Crystal record: MgGa2S2Te2 (C2)

MgGa2S2Te2 was built from ZnGa2S2Te2 (C2) by replacing Zn by Mg.

How was it computed?
Structure relaxed by r2SCAN in our DFT code. Relaxed separately: the hybrid HSE06 (our DFT code) and PBEsol (our DFT code).

Computing times, on virtual CPUs of a shared AMD EPYC server
Method | k-points | One run
r2SCAN (our DFT code) | 5×5×6 | 90 s on 1 CPU
PBEsol (our DFT code) | 5×5×6 | 70 s on 1 CPU
HSE06 (our DFT code) | 3×3×3 | 65 s on 1 CPU
One run is the wall time to compute the 7-atom cell from scratch, at fixed geometry with those k-points, plus any analysis of its bands, orbitals and charges, which differs between methods. Semilocal runs correct the energies, forces and stresses of HSE06 (our DFT code) for a coarse k-mesh, and a single run's time leaves them out.

Spin-orbit coupling is left out of the properties listed below, though the crystal holds Te. The formation energy's elemental references include the S8 molecule. The HSE06 k-mesh is coarse, which can put its gap about 0.05 eV off.

Where are the atoms?
data_MgGa2S2Te2
_symmetry_space_group_name_H-M 'C2'
_symmetry_Int_Tables_number 5
_cell_length_a 8.189
_cell_length_b 10.833
_cell_length_c 5.792
_cell_angle_alpha 90
_cell_angle_beta 131.98
_cell_angle_gamma 90
loop_
_atom_site_label
_atom_site_fract_x
_atom_site_fract_y
_atom_site_fract_z
S1 0.2876 0.117 0.0377
Mg1 0 0.011 0
Ga1 0 0.4931 0
Ga2 0 0.7255 0.5
Te1 0.2255 0.3506 0.4897

Mg has 2 S at 2.50 and 2 Te at 2.81 Å; Ga has 2 S at 2.31 to 2.32 and 2 Te at 2.59 to 2.61 Å.

What does the calculation predict?
Band gap (eV): r2SCAN gives 2.07, HSE06 gives 2.40, PBEsol gives 1.57
Formation energy (eV/atom): r2SCAN gives −0.817, HSE06 gives −0.796, PBEsol gives −0.657
Volume per atom (Å³): r2SCAN gives 27.28, HSE06 gives 27.37, PBEsol gives 26.46
Mean static permittivity: r2SCAN gives 9.4, PBEsol gives 10.8
Bulk modulus (GPa): HSE06 gives 35, PBEsol gives 35
Harmonic-mean electron mass (m_e): HSE06 gives 0.249, PBEsol gives 0.232

In r2SCAN the gap is direct; the valence edge is mainly Te p. AK13 in the program VASP disagrees on the harmonic-mean electron mass, giving 0.544 m_e.

What is known of its stability?
At 0 K, r2SCAN finds no imaginary vibration at the zone centre.